Relaxed structures: Al5P4Sb

A uniaxial stress strained Al5P4Sb along [0001]. Positive strain is tensile. Indices refer to the conventional cell of the ordered crystal (R3m). The atoms and the rest of the lattice relaxed, so that the only stress is the imposed one.

Al5P4Sb (R3m), relaxed in HSE06 (VASP):
{"group": "R3m", "cell": {"a": 3.96, "c": 48.71}, "sites": [["Al", "3a", 0, 0, 0.0026], ["Al", "3a", 0, 0, 0.1948], ["Al", "3a", 0, 0, 0.4001], ["Al", "3a", 0, 0, 0.6055], ["Al", "3a", 0, 0, 0.7975], ["P", "3a", 0, 0, 0.0513], ["P", "3a", 0, 0, 0.4488], ["P", "3a", 0, 0, 0.654], ["P", "3a", 0, 0, 0.8462], ["Sb", "3a", 0, 0, 0.2491]]}

Al5P4Sb (R3m), relaxed in PBEsol (VASP):
{"group": "R3m", "cell": {"a": 3.955, "c": 48.754}, "sites": [["Al", "3a", 0, 0, 0.2027], ["Al", "3a", 0, 0, 0.3941], ["Al", "3a", 0, 0, 0.5999], ["Al", "3a", 0, 0, 0.8055], ["Al", "3a", 0, 0, 0.9971], ["P", "3a", 0, 0, 0.154], ["P", "3a", 0, 0, 0.3457], ["P", "3a", 0, 0, 0.5512], ["P", "3a", 0, 0, 0.9485], ["Sb", "3a", 0, 0, 0.7512]]}

Al5P4Sb (R3m), -0.75% uniaxial strain along [0001], relaxed in HSE06 (VASP):
{"group": "R3m", "cell": {"a": 3.966, "c": 48.343}, "sites": [["Al", "3a", 0, 0, 0.0025], ["Al", "3a", 0, 0, 0.1947], ["Al", "3a", 0, 0, 0.4], ["Al", "3a", 0, 0, 0.6054], ["Al", "3a", 0, 0, 0.7974], ["P", "3a", 0, 0, 0.0514], ["P", "3a", 0, 0, 0.4489], ["P", "3a", 0, 0, 0.6541], ["P", "3a", 0, 0, 0.8463], ["Sb", "3a", 0, 0, 0.2492]]}

Al5P4Sb (R3m), -0.75% uniaxial strain along [0001], relaxed in PBEsol (VASP):
{"group": "R3m", "cell": {"a": 3.962, "c": 48.389}, "sites": [["Al", "3a", 0, 0, 0.0027], ["Al", "3a", 0, 0, 0.1944], ["Al", "3a", 0, 0, 0.4], ["Al", "3a", 0, 0, 0.6058], ["Al", "3a", 0, 0, 0.7972], ["P", "3a", 0, 0, 0.0516], ["P", "3a", 0, 0, 0.4489], ["P", "3a", 0, 0, 0.6544], ["P", "3a", 0, 0, 0.8461], ["Sb", "3a", 0, 0, 0.2489]]}

Al5P4Sb (R3m), -0.75% uniaxial strain along [0001], relaxed in r2SCAN (VASP):
{"group": "R3m", "cell": {"a": 3.969, "c": 48.389}, "sites": [["Al", "3a", 0, 0, 0.0026], ["Al", "3a", 0, 0, 0.1946], ["Al", "3a", 0, 0, 0.4], ["Al", "3a", 0, 0, 0.6055], ["Al", "3a", 0, 0, 0.7974], ["P", "3a", 0, 0, 0.0515], ["P", "3a", 0, 0, 0.4488], ["P", "3a", 0, 0, 0.6542], ["P", "3a", 0, 0, 0.8462], ["Sb", "3a", 0, 0, 0.2492]]}

Al5P4Sb (R3m), +0.75% uniaxial strain along [0001], relaxed in HSE06 (VASP):
{"group": "R3m", "cell": {"a": 3.954, "c": 49.074}, "sites": [["Al", "3a", 0, 0, 0.2024], ["Al", "3a", 0, 0, 0.3944], ["Al", "3a", 0, 0, 0.5998], ["Al", "3a", 0, 0, 0.8051], ["Al", "3a", 0, 0, 0.9973], ["P", "3a", 0, 0, 0.1539], ["P", "3a", 0, 0, 0.3461], ["P", "3a", 0, 0, 0.5513], ["P", "3a", 0, 0, 0.9488], ["Sb", "3a", 0, 0, 0.7509]]}

Al5P4Sb (R3m), +0.75% uniaxial strain along [0001], relaxed in PBEsol (VASP):
{"group": "R3m", "cell": {"a": 3.947, "c": 49.12}, "sites": [["Al", "3a", 0, 0, 0.2026], ["Al", "3a", 0, 0, 0.394], ["Al", "3a", 0, 0, 0.5998], ["Al", "3a", 0, 0, 0.8054], ["Al", "3a", 0, 0, 0.9971], ["P", "3a", 0, 0, 0.1541], ["P", "3a", 0, 0, 0.3458], ["P", "3a", 0, 0, 0.5513], ["P", "3a", 0, 0, 0.9486], ["Sb", "3a", 0, 0, 0.7512]]}

Al5P4Sb (R3m), +0.75% uniaxial strain along [0001], relaxed in r2SCAN (VASP):
{"group": "R3m", "cell": {"a": 3.956, "c": 49.12}, "sites": [["Al", "3a", 0, 0, 0.2025], ["Al", "3a", 0, 0, 0.3943], ["Al", "3a", 0, 0, 0.5998], ["Al", "3a", 0, 0, 0.8052], ["Al", "3a", 0, 0, 0.9972], ["P", "3a", 0, 0, 0.1539], ["P", "3a", 0, 0, 0.346], ["P", "3a", 0, 0, 0.5513], ["P", "3a", 0, 0, 0.9487], ["Sb", "3a", 0, 0, 0.7509]]}

Al5P4Sb (R3m), +1.5% uniaxial strain along [0001], relaxed in HSE06 (VASP):
{"group": "R3m", "cell": {"a": 3.949, "c": 49.439}, "sites": [["Al", "3a", 0, 0, 0.2023], ["Al", "3a", 0, 0, 0.3944], ["Al", "3a", 0, 0, 0.5998], ["Al", "3a", 0, 0, 0.805], ["Al", "3a", 0, 0, 0.9972], ["P", "3a", 0, 0, 0.1539], ["P", "3a", 0, 0, 0.3462], ["P", "3a", 0, 0, 0.5514], ["P", "3a", 0, 0, 0.9488], ["Sb", "3a", 0, 0, 0.7509]]}

Al5P4Sb (R3m), +1.5% uniaxial strain along [0001], relaxed in PBEsol (VASP):
{"group": "R3m", "cell": {"a": 3.94, "c": 49.486}, "sites": [["Al", "3a", 0, 0, 0.2025], ["Al", "3a", 0, 0, 0.3939], ["Al", "3a", 0, 0, 0.5997], ["Al", "3a", 0, 0, 0.8054], ["Al", "3a", 0, 0, 0.997], ["P", "3a", 0, 0, 0.1541], ["P", "3a", 0, 0, 0.3459], ["P", "3a", 0, 0, 0.5514], ["P", "3a", 0, 0, 0.9487], ["Sb", "3a", 0, 0, 0.7513]]}

Al5P4Sb (R3m), +1.5% uniaxial strain along [0001], relaxed in r2SCAN (VASP):
{"group": "R3m", "cell": {"a": 3.951, "c": 49.486}, "sites": [["Al", "3a", 0, 0, 0.2024], ["Al", "3a", 0, 0, 0.3942], ["Al", "3a", 0, 0, 0.5998], ["Al", "3a", 0, 0, 0.8051], ["Al", "3a", 0, 0, 0.9972], ["P", "3a", 0, 0, 0.154], ["P", "3a", 0, 0, 0.3461], ["P", "3a", 0, 0, 0.5514], ["P", "3a", 0, 0, 0.9488], ["Sb", "3a", 0, 0, 0.751]]}

Al5P4Sb (R3m), +1.5% uniaxial strain along [0001], other dimensions held, relaxed in HSE06 (VASP):
{"group": "R3m", "cell": {"a": 3.96, "c": 49.439}, "sites": [["Al", "3a", 0, 0, 0.0027], ["Al", "3a", 0, 0, 0.195], ["Al", "3a", 0, 0, 0.4002], ["Al", "3a", 0, 0, 0.6056], ["Al", "3a", 0, 0, 0.7976], ["P", "3a", 0, 0, 0.0512], ["P", "3a", 0, 0, 0.4486], ["P", "3a", 0, 0, 0.6538], ["P", "3a", 0, 0, 0.8461], ["Sb", "3a", 0, 0, 0.2491]]}

Al5P4Sb (R3m), +1.5% uniaxial strain along [0001], other dimensions held, relaxed in PBEsol (VASP):
{"group": "R3m", "cell": {"a": 3.955, "c": 49.486}, "sites": [["Al", "3a", 0, 0, 0.003], ["Al", "3a", 0, 0, 0.1947], ["Al", "3a", 0, 0, 0.4002], ["Al", "3a", 0, 0, 0.606], ["Al", "3a", 0, 0, 0.7974], ["P", "3a", 0, 0, 0.0513], ["P", "3a", 0, 0, 0.4486], ["P", "3a", 0, 0, 0.6541], ["P", "3a", 0, 0, 0.8459], ["Sb", "3a", 0, 0, 0.2488]]}

Al5P4Sb (R3m), +1.5% uniaxial strain along [0001], other dimensions held, relaxed in r2SCAN (VASP):
{"group": "R3m", "cell": {"a": 3.963, "c": 49.486}, "sites": [["Al", "3a", 0, 0, 0.0028], ["Al", "3a", 0, 0, 0.1949], ["Al", "3a", 0, 0, 0.4002], ["Al", "3a", 0, 0, 0.6057], ["Al", "3a", 0, 0, 0.7976], ["P", "3a", 0, 0, 0.0512], ["P", "3a", 0, 0, 0.4486], ["P", "3a", 0, 0, 0.6539], ["P", "3a", 0, 0, 0.846], ["Sb", "3a", 0, 0, 0.2491]]}
